Computed properties of NaLaBi (I4/mmm)

NaLaBi was modelled from KLaBi (I4/mmm; itself made from Sr2Bi by substitution) by replacing K by Na.

The geometry is from PBE (Quantum ESPRESSO, 50 Ry cutoff) under symmetry constraints. Single-point runs followed with LAK (VASP). Values from the machine-learned potential MACE-MPA-0 follow a separate relaxation.

Computing times, on virtual CPUs of a shared server
Method | k-points | One run
PBE (Quantum ESPRESSO) | 7×7×7 | 2.1 min on 6 CPUs
LAK (VASP) | 7×7×7 | not given
MACE-MPA-0 | n/a | under 1 s on 1 CPU
One run is the wall time to compute the 6-atom cell from scratch, at fixed geometry with those k-points, plus any analysis of its bands, orbitals and charges, which differs between methods.

The density of states is a broadened average over interpolated bands, and can be 20% or more from the value at the Fermi level itself.

The crystal is tetragonal (I4/mmm). Its primitive cell in fractional coordinates:
a, b, c = 5.032, 5.032, 9.383 Å; α, β, γ = 105.55°, 74.45°, 90°
Na 0.3174 0.6826 0.3652
Na 0.6826 0.3174 0.6348
La 0 0.5 0
La 0.5 0 0
Bi 0.13 0.87 0.7399
Bi 0.87 0.13 0.2601

At 0 K, MACE-MPA-0 finds it unstable, with imaginary vibration in a supercell of 24 atoms (down to 42i cm⁻¹).

Property | PBE | MACE-MPA-0 | LAK
Formation energy (eV/atom) | −0.466 | −0.495 | n/a
Volume per atom (Å³) | 36.63 | 36.02 | n/a
Bulk modulus (GPa) | n/a | 24 | n/a
Density of states at E_F (states/eV per atom) | 0.66 | n/a | 0.47

It has no band gap in PBE, and the states at the Fermi level are mainly La d and Bi p.